Relaxed structures: ZrPtSe4

Sheets with different numbers of (100) layers were taken from layered ZrPtSe4, stacked as in the bulk. Indices refer to the conventional cell of the ordered crystal (C2/m). Each sheet stands free in vacuum, and its atoms and in-plane lattice relaxed.

ZrPtSe4 (C2/m), relaxed in HSE06+D3 (VASP):
{"group": "C2/m", "cell": {"a": 14.222, "b": 3.727, "c": 12.425, "beta": 117.49}, "sites": [["Pt", "4i", 0.2468, 0.5, 0.8727], ["Se", "4i", 0.1137, 0.5, 0.645], ["Se", "4i", 0.1297, 0, 0.3843], ["Se", "4i", 0.1366, 0.5, 0.1338], ["Se", "4i", 0.1452, 0, 0.9044], ["Zr", "4i", 0.2398, 0, 0.6271]]}

A sheet of ZrPtSe4 (C2/m), 1 layer, relaxed in HSE06+D3 (VASP):
12
Lattice="12.3933 0 0 0 3.7283 0 0 0 16.5245" pbc="T T F"
Se 5.133 1.864 6.57
Se 8.445 0 6.73
Se 11.638 1.864 6.776
Se 2.158 0 6.952
Zr 6.169 0 8.174
Pt 0.071 0 8.268
Pt 3.189 1.864 8.257
Zr 9.484 1.864 8.35
Se 1.102 1.864 9.572
Se 4.016 0 9.748
Se 7.208 1.864 9.794
Se 10.52 0 9.954

A sheet of ZrPtSe4 (C2/m), 1 layer, relaxed in rVV10 (our DFT code):
12
Lattice="12.5838 0 0 0 3.8022 0 0 0 16.5245" pbc="T T F"
Se 5.24 1.901 6.531
Se 8.574 0 6.712
Se 11.789 1.901 6.728
Se 2.195 0 6.908
Zr 6.267 0 8.167
Pt 0.054 0 8.265
Pt 3.256 1.901 8.259
Zr 9.627 1.901 8.357
Se 1.115 1.901 9.617
Se 4.105 0 9.796
Se 7.319 1.901 9.812
Se 10.654 0 9.993

A sheet of ZrPtSe4 (C2/m), 1 layer, relaxed in r2SCAN+D3(BJ) (our DFT code):
12
Lattice="12.4345 0 0 0 3.7457 0 0 0 16.5245" pbc="T T F"
Se 5.155 1.873 6.571
Se 8.466 0 6.729
Se 11.673 1.873 6.763
Se 2.168 0 6.942
Zr 6.188 0 8.177
Pt 0.068 0 8.266
Pt 3.202 1.873 8.259
Zr 9.517 1.873 8.347
Se 1.103 1.873 9.583
Se 4.032 0 9.762
Se 7.239 1.873 9.795
Se 10.55 0 9.954

A sheet of ZrPtSe4 (C2/m), 2 layers, relaxed in HSE06+D3 (VASP):
24
Lattice="12.4033 0 0 0 3.7285 0 0 0 22.6947" pbc="T T F"
Se 5.203 1.864 6.459
Se 8.547 0 6.628
Se 11.752 1.864 6.736
Se 2.245 0 6.898
Zr 6.259 0 8.05
Pt 0.17 0 8.228
Pt 3.289 1.864 8.188
Zr 9.561 1.864 8.267
Se 1.211 1.864 9.527
Se 4.142 0 9.658
Se 7.282 1.864 9.679
Se 10.592 0 9.87
Se 8.337 0 12.825
Se 2.383 0 13.036
Se 11.646 1.864 13.016
Se 5.313 1.864 13.168
Zr 9.368 1.864 14.428
Pt 6.355 0 14.467
Pt 3.236 1.864 14.507
Zr 0.266 0 14.645
Se 4.28 0 15.797
Se 7.177 1.864 15.959
Se 10.381 0 16.067
Se 1.322 1.864 16.235

A sheet of ZrPtSe4 (C2/m), 2 layers, relaxed in rVV10 (our DFT code):
24
Lattice="12.64 0 0 0 3.8072 0 0 0 22.6947" pbc="T T F"
Se 5.401 1.904 6.519
Se 8.795 0 6.676
Se 12.076 1.904 6.841
Se 2.403 0 7.017
Zr 6.469 0 8.118
Pt 3.484 1.904 8.344
Zr 9.804 1.904 8.346
Pt 0.275 0 8.382
Se 1.345 1.904 9.735
Se 4.398 0 9.84
Se 7.513 1.904 9.775
Se 10.829 0 9.982
Se 8.46 0 12.712
Se 2.251 0 12.854
Se 11.776 1.904 12.92
Se 5.304 1.904 12.96
Pt 6.374 0 14.313
Zr 9.485 1.904 14.349
Pt 3.165 1.904 14.35
Zr 0.181 0 14.577
Se 4.247 0 15.678
Se 7.213 1.904 15.854
Se 10.494 0 16.019
Se 1.249 1.904 16.176

A sheet of ZrPtSe4 (C2/m), 2 layers, relaxed in r2SCAN+D3(BJ) (our DFT code):
24
Lattice="12.4561 0 0 0 3.7465 0 0 0 22.6947" pbc="T T F"
Se 5.245 1.873 6.528
Se 8.608 0 6.698
Se 11.834 1.873 6.827
Se 2.283 0 6.987
Zr 6.309 0 8.11
Pt 0.201 0 8.331
Pt 3.338 1.873 8.281
Zr 9.62 1.873 8.344
Se 1.251 1.873 9.644
Se 7.336 1.873 9.744
Se 4.211 0 9.752
Se 10.646 0 9.95
Se 8.363 0 12.745
Se 2.342 0 12.943
Se 11.673 1.873 12.951
Se 5.301 1.873 13.051
Pt 6.352 0 14.364
Pt 3.215 1.873 14.413
Zr 9.389 1.873 14.351
Zr 0.244 0 14.584
Se 4.27 0 15.708
Se 7.175 1.873 15.867
Se 10.401 0 15.997
Se 1.308 1.873 16.167
